Relaxed structures: Pd5Sn

Films of Pd5Sn with (10-10) faces were cut to different thicknesses. Each has the bulk's composition, and bare surfaces. Indices refer to the conventional cell of the ordered crystal (R32). On the hexagonal axes of the simpler crystal in which Pd and Sn aren't told apart, (10-10) is of the type {11-20}. The in-plane lattice was held at the bulk's, and all atoms relaxed.

The (10-10) surface of Pd5Sn (R32), 4.2 Å film, relaxed in r2SCAN:
18
Lattice="13.8864 0 0 0 4.8365 0 0 0 15.7839" pbc="T T F"
Pd 11.573 2.357 6.554
Sn 2.35 2.531 6.611
Pd 6.974 2.528 6.574
Pd 0.048 3.963 6.56
Pd 4.63 3.95 6.558
Pd 9.311 4.024 6.551
Pd 2.312 0.111 7.866
Pd 6.946 0.111 7.918
Pd 4.629 1.538 7.892
Pd 9.262 1.568 7.897
Pd 13.882 1.568 7.887
Sn 11.572 4.763 7.892
Pd 11.571 2.357 9.229
Pd 2.283 2.528 9.21
Sn 6.907 2.531 9.173
Pd 4.628 3.95 9.226
Pd 9.21 3.963 9.224
Pd 13.833 4.024 9.233

The (10-10) surface of Pd5Sn (R32), 4.2 Å film, relaxed in PBEsol:
18
Lattice="13.7845 0 0 0 4.8008 0 0 0 15.7839" pbc="T T F"
Pd 11.487 2.39 6.568
Sn 2.333 2.5 6.593
Pd 6.916 2.492 6.594
Pd 0.052 3.932 6.564
Pd 4.611 3.921 6.576
Pd 9.207 3.975 6.576
Pd 2.297 0.1 7.872
Pd 6.893 0.1 7.911
Pd 4.595 1.522 7.892
Pd 9.198 1.551 7.9
Pd 13.776 1.551 7.884
Sn 11.487 4.766 7.892
Pd 11.487 2.39 9.215
Pd 2.274 2.492 9.19
Sn 6.857 2.5 9.191
Pd 4.579 3.921 9.207
Pd 9.138 3.932 9.22
Pd 13.767 3.975 9.208

The (10-10) surface of Pd5Sn (R32), 5.5 Å film, relaxed in r2SCAN:
24
Lattice="13.8864 0 0 0 4.8365 0 0 0 17.1697" pbc="T T F"
Pd 11.593 2.444 6.508
Pd 0.063 3.976 6.517
Sn 2.352 2.499 6.591
Pd 4.618 3.971 6.584
Pd 9.273 3.96 6.582
Pd 6.959 2.492 6.821
Sn 11.593 0.005 7.693
Pd 2.321 0.079 7.796
Pd 0.012 1.596 7.841
Pd 6.93 0.054 7.876
Pd 9.318 1.532 7.851
Pd 4.597 1.575 7.867
Pd 11.585 2.472 9.294
Pd 9.198 3.95 9.319
Pd 0.031 3.993 9.302
Pd 4.617 4.014 9.329
Pd 2.308 2.497 9.374
Sn 6.922 2.424 9.477
Pd 11.557 0.073 10.349
Sn 2.277 0.081 10.579
Pd 9.242 1.541 10.588
Pd 0.011 1.553 10.586
Pd 6.922 0.026 10.662
Pd 4.566 1.558 10.653

The (10-10) surface of Pd5Sn (R32), 5.5 Å film, relaxed in PBEsol:
24
Lattice="13.7845 0 0 0 4.8008 0 0 0 17.1697" pbc="T T F"
Pd 11.503 2.446 6.536
Pd 0.065 3.947 6.537
Sn 2.337 2.47 6.581
Pd 4.597 3.944 6.617
Pd 9.178 3.927 6.605
Pd 6.898 2.462 6.812
Sn 11.507 0.016 7.704
Pd 2.306 0.072 7.806
Pd 0.014 1.586 7.841
Pd 6.884 0.045 7.873
Pd 9.238 1.528 7.854
Pd 4.571 1.561 7.881
Pd 11.495 2.446 9.297
Pd 9.142 3.928 9.316
Pd 0.024 3.961 9.288
Pd 4.581 3.986 9.329
Pd 2.288 2.473 9.364
Sn 6.873 2.417 9.465
Pd 11.481 0.061 10.357
Pd 6.876 0.045 10.633
Sn 2.258 0.07 10.588
Pd 4.529 1.547 10.632
Pd 9.201 1.527 10.565
Pd 13.783 1.543 10.552

The (10-10) surface of Pd5Sn (R32), 6.9 Å film, relaxed in r2SCAN:
30
Lattice="13.8864 0 0 0 4.8365 0 0 0 18.5556" pbc="T T F"
Pd 11.596 2.465 6.501
Pd 0.061 3.985 6.546
Sn 2.34 2.492 6.61
Pd 6.956 2.476 6.641
Pd 4.605 3.958 6.588
Pd 9.282 3.974 6.604
Sn 11.596 0.018 7.769
Pd 6.941 0.04 7.858
Pd 2.324 0.062 7.875
Pd 0.01 1.598 7.861
Pd 4.615 1.554 7.851
Pd 9.294 1.558 7.852
Pd 11.585 2.442 9.233
Pd 2.301 2.442 9.322
Sn 6.943 2.43 9.278
Pd 0 4.039 9.278
Pd 4.638 4 9.272
Pd 9.249 4 9.283
Pd 6.945 0.04 10.698
Pd 11.563 0.062 10.68
Pd 4.592 1.558 10.704
Pd 9.271 1.554 10.704
Pd 13.876 1.598 10.694
Sn 2.29 0.018 10.786
Pd 6.93 2.476 11.915
Sn 11.547 2.492 11.945
Pd 4.604 3.974 11.951
Pd 9.281 3.958 11.967
Pd 13.825 3.985 12.009
Pd 2.29 2.465 12.054

The (10-10) surface of Pd5Sn (R32), 6.9 Å film, relaxed in PBEsol:
30
Lattice="13.7845 0 0 0 4.8008 0 0 0 18.5556" pbc="T T F"
Pd 11.508 2.463 6.528
Sn 2.321 2.464 6.609
Pd 4.584 3.931 6.628
Pd 9.19 3.935 6.624
Pd 0.059 3.959 6.577
Pd 6.896 2.449 6.651
Sn 11.508 0.027 7.778
Pd 6.891 0.035 7.861
Pd 2.307 0.058 7.884
Pd 4.583 1.543 7.876
Pd 9.221 1.548 7.854
Pd 0.011 1.589 7.88
Pd 11.495 2.422 9.238
Pd 2.289 2.422 9.318
Sn 6.892 2.409 9.278
Pd 0 4.004 9.278
Pd 4.602 3.975 9.28
Pd 9.183 3.975 9.275
Pd 6.894 0.035 10.694
Pd 11.477 0.058 10.671
Pd 4.564 1.548 10.702
Pd 9.201 1.543 10.68
Pd 13.774 1.589 10.675
Sn 2.277 0.027 10.778
Pd 6.889 2.449 11.905
Sn 11.463 2.464 11.946
Pd 4.594 3.935 11.931
Pd 9.201 3.931 11.927
Pd 2.277 2.463 12.028
Pd 13.725 3.959 11.979

The (10-10) surface of Pd5Sn (R32), 8.3 Å film, relaxed in r2SCAN:
36
Lattice="13.8864 0 0 0 4.8365 0 0 0 19.9415" pbc="T T F"
Pd 0.058 3.971 6.535
Pd 11.604 2.449 6.573
Sn 2.339 2.491 6.601
Pd 6.966 2.493 6.632
Pd 4.602 3.944 6.556
Pd 9.307 3.976 6.594
Pd 2.33 0.068 7.826
Pd 6.941 0.059 7.805
Pd 9.293 1.565 7.849
Sn 11.597 4.834 7.828
Pd 0.018 1.59 7.869
Pd 4.623 1.557 7.853
Sn 6.944 2.448 9.269
Pd 11.591 2.409 9.315
Pd 2.318 2.458 9.317
Pd 0.017 4.019 9.294
Pd 4.64 4.019 9.276
Pd 9.229 4.013 9.295
Pd 6.94 0.04 10.625
Pd 0.028 1.594 10.647
Pd 9.241 1.601 10.647
Pd 11.553 4.827 10.626
Sn 2.314 0.03 10.673
Pd 4.617 1.601 10.665
Sn 11.547 2.416 12.114
Pd 2.317 2.477 12.136
Pd 6.928 2.486 12.115
Pd 4.634 3.976 12.089
Pd 9.239 4.008 12.073
Pd 13.851 3.983 12.093
Pd 2.291 0.074 13.309
Sn 6.918 0.073 13.34
Pd 13.837 1.558 13.348
Pd 11.54 0.031 13.369
Pd 4.656 1.526 13.385
Pd 9.2 1.553 13.407

The (10-10) surface of Pd5Sn (R32), 8.3 Å film, relaxed in PBEsol:
36
Lattice="13.7845 0 0 0 4.8008 0 0 0 19.9415" pbc="T T F"
Pd 11.509 2.438 6.597
Sn 2.321 2.467 6.601
Pd 0.048 3.945 6.57
Pd 4.583 3.92 6.595
Pd 9.212 3.935 6.63
Pd 6.906 2.466 6.662
Sn 11.508 0.005 7.836
Pd 2.311 0.064 7.829
Pd 6.888 0.053 7.819
Pd 4.589 1.547 7.877
Pd 0.016 1.582 7.891
Pd 9.217 1.553 7.872
Pd 2.301 2.438 9.313
Sn 6.892 2.428 9.289
Pd 11.502 2.395 9.318
Pd 0.014 3.987 9.298
Pd 4.604 3.996 9.281
Pd 9.166 3.987 9.305
Pd 6.888 0.037 10.629
Pd 0.024 1.586 10.637
Pd 9.176 1.587 10.643
Pd 11.473 4.796 10.624
Sn 2.298 0.028 10.652
Pd 4.585 1.595 10.661
Sn 11.466 2.405 12.106
Pd 2.302 2.454 12.123
Pd 6.879 2.465 12.112
Pd 4.6 3.948 12.064
Pd 9.174 3.983 12.051
Pd 13.757 3.953 12.069
Pd 11.465 0.038 13.344
Pd 2.283 0.066 13.279
Sn 6.869 0.066 13.341
Pd 4.607 1.52 13.346
Pd 13.762 1.535 13.312
Pd 9.141 1.544 13.371
